Relaxed structures: MgCd5S5Se

In MgCd5S5Se, one Se atom in 4 was replaced by Sb or I. All runs used one cell of 48 atoms, in which the atoms and the lattice relaxed.

MgCd5S5Se (P3m1), relaxed in r2SCAN:
{"group": "P3m1", "cell": {"a": 4.169, "c": 20.325}, "sites": [["Cd", "1a", 0, 0, 0.1762], ["Cd", "1a", 0, 0, 0.4968], ["Cd", "1a", 0, 0, 0.8297], ["Cd", "1c", "2/3", "1/3", 0.6635], ["Cd", "1c", "2/3", "1/3", 0.9956], ["Mg", "1c", "2/3", "1/3", 0.3379], ["S", "1a", 0, 0, 0.3713], ["S", "1a", 0, 0, 0.7041], ["S", "1c", "2/3", "1/3", 0.2172], ["S", "1c", "2/3", "1/3", 0.5379], ["S", "1c", "2/3", "1/3", 0.8704], ["Se", "1a", 0, 0, 0.0454]]}

MgCd5S5Se (P3m1), relaxed in PBEsol:
{"group": "P3m1", "cell": {"a": 4.137, "c": 20.151}, "sites": [["Cd", "1a", 0, 0, 0.1703], ["Cd", "1a", 0, 0, 0.5026], ["Cd", "1a", 0, 0, 0.8241], ["Cd", "1c", "2/3", "1/3", 0.0048], ["Cd", "1c", "2/3", "1/3", 0.3363], ["Mg", "1c", "2/3", "1/3", 0.6619], ["S", "1a", 0, 0, 0.2959], ["S", "1a", 0, 0, 0.628], ["S", "1c", "2/3", "1/3", 0.1299], ["S", "1c", "2/3", "1/3", 0.4618], ["S", "1c", "2/3", "1/3", 0.7835], ["Se", "1a", 0, 0, 0.9549]]}

MgCd5S5Se (P3m1), relaxed in HSE06:
{"group": "P3m1", "cell": {"a": 4.175, "c": 20.338}, "sites": [["Cd", "1b", "1/3", "2/3", 0.6634], ["Cd", "1b", "1/3", "2/3", 0.9958], ["Cd", "1c", "2/3", "1/3", 0.1763], ["Cd", "1c", "2/3", "1/3", 0.4968], ["Cd", "1c", "2/3", "1/3", 0.8298], ["Mg", "1b", "1/3", "2/3", 0.3378], ["S", "1b", "1/3", "2/3", 0.2171], ["S", "1b", "1/3", "2/3", 0.5378], ["S", "1b", "1/3", "2/3", 0.8705], ["S", "1c", "2/3", "1/3", 0.3713], ["S", "1c", "2/3", "1/3", 0.7041], ["Se", "1c", "2/3", "1/3", 0.0454]]}

Sb substituting for Se in MgCd5S5Se (P3m1), 1 in 4, spin-polarized, relaxed in r2SCAN:
{"group": "P3m1", "cell": {"a": 8.329, "c": 20.526}, "sites": [["Cd", "1a", 0, 0, 0.6618], ["Cd", "1a", 0, 0, 0.9966], ["Cd", "1c", "2/3", "1/3", 0.1847], ["Cd", "1c", "2/3", "1/3", 0.4967], ["Cd", "1c", "2/3", "1/3", 0.829], ["Cd", "3d", 0.0044, 0.5022, 0.9901], ["Cd", "3d", 0.1648, 0.3296, 0.8267], ["Cd", "3d", 0.1665, 0.3331, 0.4973], ["Cd", "3d", 0.1676, 0.3351, 0.1766], ["Cd", "3d", 0.5005, 0.001, 0.6626], ["Mg", "1a", 0, 0, 0.3375], ["Mg", "3d", 0.0021, 0.5011, 0.3402], ["S", "1a", 0, 0, 0.217], ["S", "1a", 0, 0, 0.5381], ["S", "1a", 0, 0, 0.8714], ["S", "1c", "2/3", "1/3", 0.3724], ["S", "1c", "2/3", "1/3", 0.7042], ["S", "3d", 0.0031, 0.5016, 0.8668], ["S", "3d", 0.0054, 0.5027, 0.2211], ["S", "3d", 0.1659, 0.3317, 0.3732], ["S", "3d", 0.1663, 0.3327, 0.7027], ["S", "3d", 0.5001, 0.0003, 0.5383], ["Sb", "1c", "2/3", "1/3", 0.0509], ["Se", "3d", 0.168, 0.3359, 0.0455]]}

Sb substituting for Se in MgCd5S5Se (P3m1), 1 in 4, spin-polarized, relaxed in PBEsol:
{"group": "P3m1", "cell": {"a": 8.262, "c": 20.352}, "sites": [["Cd", "1a", 0, 0, 0.6621], ["Cd", "1a", 0, 0, 0.9963], ["Cd", "1c", "2/3", "1/3", 0.1848], ["Cd", "1c", "2/3", "1/3", 0.4971], ["Cd", "1c", "2/3", "1/3", 0.829], ["Cd", "3d", 0.0036, 0.5018, 0.9897], ["Cd", "3d", 0.1648, 0.3295, 0.8267], ["Cd", "3d", 0.1665, 0.333, 0.4979], ["Cd", "3d", 0.1675, 0.3351, 0.176], ["Cd", "3d", 0.5005, 0.001, 0.6629], ["Mg", "1a", 0, 0, 0.3374], ["Mg", "3d", 0.0023, 0.5011, 0.3405], ["S", "1a", 0, 0, 0.2161], ["S", "1a", 0, 0, 0.5385], ["S", "1a", 0, 0, 0.8713], ["S", "1c", "2/3", "1/3", 0.373], ["S", "1c", "2/3", "1/3", 0.7043], ["S", "3d", 0.0031, 0.5015, 0.8666], ["S", "3d", 0.0056, 0.5028, 0.2204], ["S", "3d", 0.1657, 0.3315, 0.3739], ["S", "3d", 0.1664, 0.3327, 0.7028], ["S", "3d", 0.5002, 0.0003, 0.5386], ["Sb", "1c", "2/3", "1/3", 0.051], ["Se", "3d", 0.1681, 0.3362, 0.0451]]}

I substituting for Se in MgCd5S5Se (P3m1), 1 in 4, relaxed in r2SCAN:
{"group": "P3m1", "cell": {"a": 8.371, "c": 20.529}, "sites": [["Cd", "1a", 0, 0, 0.662], ["Cd", "1a", 0, 0, 0.9901], ["Cd", "1c", "2/3", "1/3", 0.2014], ["Cd", "1c", "2/3", "1/3", 0.496], ["Cd", "1c", "2/3", "1/3", 0.8271], ["Cd", "3d", 0.0345, 0.5173, 0.9894], ["Cd", "3d", 0.1652, 0.3303, 0.1781], ["Cd", "3d", 0.1663, 0.3325, 0.8252], ["Cd", "3d", 0.1665, 0.3329, 0.4979], ["Cd", "3d", 0.5006, 0.0013, 0.6614], ["I", "1c", "2/3", "1/3", 0.051], ["Mg", "1a", 0, 0, 0.3402], ["Mg", "3d", 0.0041, 0.502, 0.3411], ["S", "1a", 0, 0, 0.2198], ["S", "1a", 0, 0, 0.5374], ["S", "1a", 0, 0, 0.8674], ["S", "1c", "2/3", "1/3", 0.3698], ["S", "1c", "2/3", "1/3", 0.7028], ["S", "3d", 0.0012, 0.5006, 0.8679], ["S", "3d", 0.0073, 0.5037, 0.2206], ["S", "3d", 0.1662, 0.3323, 0.3728], ["S", "3d", 0.1669, 0.3339, 0.7013], ["S", "3d", 0.5005, 0.0011, 0.5366], ["Se", "3d", 0.1637, 0.3275, 0.0472]]}

I substituting for Se in MgCd5S5Se (P3m1), 1 in 4, relaxed in PBEsol:
{"group": "P3m1", "cell": {"a": 8.308, "c": 20.333}, "sites": [["Cd", "1a", 0, 0, 0.6624], ["Cd", "1a", 0, 0, 0.9894], ["Cd", "1c", "2/3", "1/3", 0.2007], ["Cd", "1c", "2/3", "1/3", 0.4963], ["Cd", "1c", "2/3", "1/3", 0.8275], ["Cd", "3d", 0.033, 0.5165, 0.9895], ["Cd", "3d", 0.1652, 0.3303, 0.1778], ["Cd", "3d", 0.1665, 0.3329, 0.8253], ["Cd", "3d", 0.1665, 0.3329, 0.4984], ["Cd", "3d", 0.5007, 0.0014, 0.6617], ["I", "1c", "2/3", "1/3", 0.0508], ["Mg", "1a", 0, 0, 0.3403], ["Mg", "3d", 0.0039, 0.5019, 0.3414], ["S", "1a", 0, 0, 0.2188], ["S", "1a", 0, 0, 0.5377], ["S", "1a", 0, 0, 0.8668], ["S", "1c", "2/3", "1/3", 0.3703], ["S", "1c", "2/3", "1/3", 0.703], ["S", "3d", 0.0012, 0.5006, 0.8678], ["S", "3d", 0.0075, 0.5038, 0.2197], ["S", "3d", 0.1661, 0.3322, 0.3734], ["S", "3d", 0.167, 0.334, 0.7014], ["S", "3d", 0.5006, 0.0011, 0.5368], ["Se", "3d", 0.1634, 0.3268, 0.0468]]}

I substituting for Se in MgCd5S5Se (P3m1), 1 in 4, relaxed in HSE06:
{"group": "P3m1", "cell": {"a": 8.389, "c": 20.525}, "sites": [["Cd", "1a", 0, 0, 0.6621], ["Cd", "1a", 0, 0, 0.9904], ["Cd", "1c", "2/3", "1/3", 0.2024], ["Cd", "1c", "2/3", "1/3", 0.4964], ["Cd", "1c", "2/3", "1/3", 0.8273], ["Cd", "3d", 0.0327, 0.5163, 0.9896], ["Cd", "3d", 0.1653, 0.3306, 0.1782], ["Cd", "3d", 0.1662, 0.3323, 0.8253], ["Cd", "3d", 0.1664, 0.3329, 0.4979], ["Cd", "3d", 0.5006, 0.0012, 0.6616], ["I", "1c", "2/3", "1/3", 0.0509], ["Mg", "1a", 0, 0, 0.3398], ["Mg", "3d", 0.0042, 0.5021, 0.3411], ["S", "1a", 0, 0, 0.2191], ["S", "1a", 0, 0, 0.5371], ["S", "1a", 0, 0, 0.8676], ["S", "1c", "2/3", "1/3", 0.3701], ["S", "1c", "2/3", "1/3", 0.7028], ["S", "3d", 0.0013, 0.5007, 0.8681], ["S", "3d", 0.007, 0.5035, 0.2204], ["S", "3d", 0.1662, 0.3323, 0.3727], ["S", "3d", 0.1669, 0.3338, 0.7013], ["S", "3d", 0.5004, 0.0009, 0.5364], ["Se", "3d", 0.1641, 0.3281, 0.0467]]}
